Tetragonal CaAl2HfO6 from first principles

This crystal was modelled from BaAl2HfO6 (P4/mmm; itself made from LaAlO3 by substitution) by replacing Ba by Ca.

How was it computed?
r2SCAN: meta-GGA DFT (our DFT code), gave the structure
HSEsol: hybrid DFT (our DFT code), at the r2SCAN geometry
PBE: plane-wave DFT (our DFT code), relaxed for itself
MACE-MPA-0: machine-learned potential, relaxed for itself

Computing times, on virtual CPUs of a shared Intel Xeon (Granite Rapids) server
Method | k-points | One run
r2SCAN (our DFT code) | 7×7×4 | 24 s on 1 CPU
r2SCAN (VASP) | 7×7×4 | not given
PBE (our DFT code) | 7×7×4 | 8.6 s on 1 CPU
r2SCAN+rVV10 (our DFT code) | 7×7×4 | 25 s on 1 CPU
HSEsol (our DFT code) | 4×4×2 | 60 s on 1 CPU
MACE-MPA-0 | n/a | under 1 s on 1 CPU
One run is the wall time to compute the 10-atom cell from scratch, at fixed geometry with those k-points, plus any analysis of its bands, orbitals and charges, which differs between methods.

A machine-learned potential finds that this structure, once disturbed, distorts and gains at least 250 meV per atom.

What does the calculation predict?
Band gap (eV): r2SCAN gives 2.65, HSEsol gives 3.57, PBE gives 2.21
Formation energy (eV/atom): r2SCAN gives −3.193, PBE gives −2.868, MACE-MPA-0 gives −3.041
Volume per atom (Å³): r2SCAN gives 9.67, PBE gives 9.96, MACE-MPA-0 gives 9.98
Bulk modulus (GPa): PBE gives 197, MACE-MPA-0 gives 190
Harmonic-mean electron mass (m_e): r2SCAN gives 0.597, PBE gives 0.586
Harmonic-mean hole mass (m_e): r2SCAN gives 0.83, PBE gives 0.83

In r2SCAN the gap is indirect; the valence edge is mainly O p; the conduction edge is mainly Hf d.

What is known of its stability?
At 0 K, PBE finds it unstable, with imaginary vibration at the zone centre (down to 209i cm⁻¹).

Where are the atoms?
Tetragonal, P4/mmm (No. 123), with a = 3.636 Å, c = 7.315 Å
O 4i (0, 1/2, 0.221), 1a (0, 0, 0), 1b (0, 0, 1/2)
Al 2g (0, 0, 0.249)
Ca 1d (1/2, 1/2, 1/2)
Hf 1c (1/2, 1/2, 0)

Al has 6 O at 1.82 to 1.84 Å.